Crystal record: Ti4NiAu3 (P4/mmm)

This crystal was modelled from Ti4MnAu3 (P4/mmm) by replacing Mn by Ni.

We optimised the atoms and lattice with plane-wave r2SCAN in VASP, keeping the symmetry. For comparison we relaxed it with PBEsol (VASP) and the machine-learned potential MACE-MPA-0.

Computing times, on virtual CPUs of a shared Intel Xeon server
Method | k-points | One run
r2SCAN (VASP) | 13×13×3 | not given
r2SCAN (GPAW) | 13×13×3 | 3.9 min on 8 CPUs
PBEsol (VASP) | 13×13×3 | not given
v2-sregTM (VASP) | 13×13×3 | not given
MACE-MPA-0 | n/a | under 1 s on 1 CPU
PBEsol+DMFT (w2dynamics) | 12×12×2 | not given
One run is the wall time to compute the 8-atom cell from scratch, at fixed geometry with those k-points, plus any analysis of its bands, orbitals and charges, which differs between methods. DMFT's k-points and times are for primitive cells, which can have fewer atoms, and one run covers its bands and all the iterations of its loop.

The properties listed below are for a state with no moment on Ni. The density of states is a broadened average over interpolated bands, and can be 20% or more from the value at the Fermi level itself.

The crystal is tetragonal (P4/mmm). Its primitive cell in extended XYZ format, in Å:
8
Lattice="2.8919 0 0 0 2.8919 0 0 0 15.1929" pbc="T T T"
Ti 0 0 1.601
Ti 0 0 13.592
Ti 0 0 5.602
Ti 0 0 9.591
Ni 1.446 1.446 0
Au 1.446 1.446 7.596
Au 1.446 1.446 3.605
Au 1.446 1.446 11.588

Formation energy (eV/atom): r2SCAN gives −0.365, PBEsol gives −0.388, MACE-MPA-0 gives −0.342
Volume per atom (Å³): r2SCAN gives 15.88, PBEsol gives 15.45, MACE-MPA-0 gives 16.25
Bulk modulus (GPa): MACE-MPA-0 gives 131
Density of states at E_F (states/eV per atom): r2SCAN gives 1.25, PBEsol gives 1.26

It has no band gap in r2SCAN, and the states at the Fermi level are mainly Ti d. Dynamical mean-field theory (PBEsol+DMFT in w2dynamics; U = 8.5 eV and J = 0.93 eV on Ni d; U = 3.7 eV and J = 0.57 eV on Ti d) describes the paramagnet at 600 K. Such results depend on U and J. The paramagnet is a Fermi liquid. It has a mass enhancement of 1.4 and no large unscreened d moment.

At 0 K, MACE-MPA-0 finds it unstable, with imaginary vibration in a supercell of 32 atoms (down to 51i cm⁻¹).